Crystal record: TiVMn2B2 (Fmm2)

TiVMn2B2 was modelled from NbMnB (Fmmm; itself made from W2B by substitution) by replacing Nb by V, then replacing 50% of the V by Ti in an ordered pattern.

How was it computed?
We optimised the atoms and lattice with plane-wave PBEsol in our DFT code, keeping the symmetry. We then ran r2SCAN (VASP) on the result. For comparison we relaxed it with the machine-learned potential SevenNet-l3i5.

Computing times, on virtual CPUs of a shared Intel Xeon (Granite Rapids) server
Method | k-points | One run
PBEsol (our DFT code) | 11×11×11 | 2.1 min on 4 CPUs
r2SCAN (VASP) | 11×11×11 | not given
SevenNet-l3i5 | n/a | under 1 s on 1 CPU
One run is the wall time to compute the 6-atom cell from scratch, at fixed geometry with those k-points, plus any analysis of its bands, orbitals and charges, which differs between methods.

A machine-learned potential finds that this structure, once disturbed, distorts and gains at least 6 meV per atom. The density of states is a broadened average over interpolated bands, and can be 20% or more from the value at the Fermi level itself. The formation energy's elemental references include antiferromagnetic fcc Mn. The spins were started parallel, and another order may lie lower. The k-mesh alone can make changes of about 3% in the density of states, so its trend here is hardly resolved.

What does the calculation predict?
Property | Method and value
Formation energy (eV/atom) | PBEsol gives −0.508, SevenNet-l3i5 gives −0.518
Spin moment per atom (μB) | PBEsol gives 0.10, r2SCAN gives 0.48
Volume per atom (Å³) | PBEsol gives 9.70, SevenNet-l3i5 gives 9.91
Density of states at E_F (states/eV per atom) | PBEsol gives 0.84, r2SCAN gives 0.61

It has no band gap in PBEsol, and the states at the Fermi level are mainly Mn d and V d.

What is known of its stability?
At 0 K, SevenNet-l3i5 finds it unstable, with imaginary vibration at the zone centre (down to 150i cm⁻¹).

Where are the atoms?
The crystal is orthorhombic (Fmm2). Its primitive cell in extended XYZ format, in Å:
6
Lattice="3.7546 0 -3.5754 0 2.1676 -3.5754 3.7546 2.1676 0" pbc="T T T"
B 1.877 1.084 -1.761
B 5.632 3.251 -5.336
Mn 5.025 2.168 -3.567
Mn 2.484 2.168 -3.567
Ti 3.755 2.168 -6.002
V 3.755 2.168 -1.22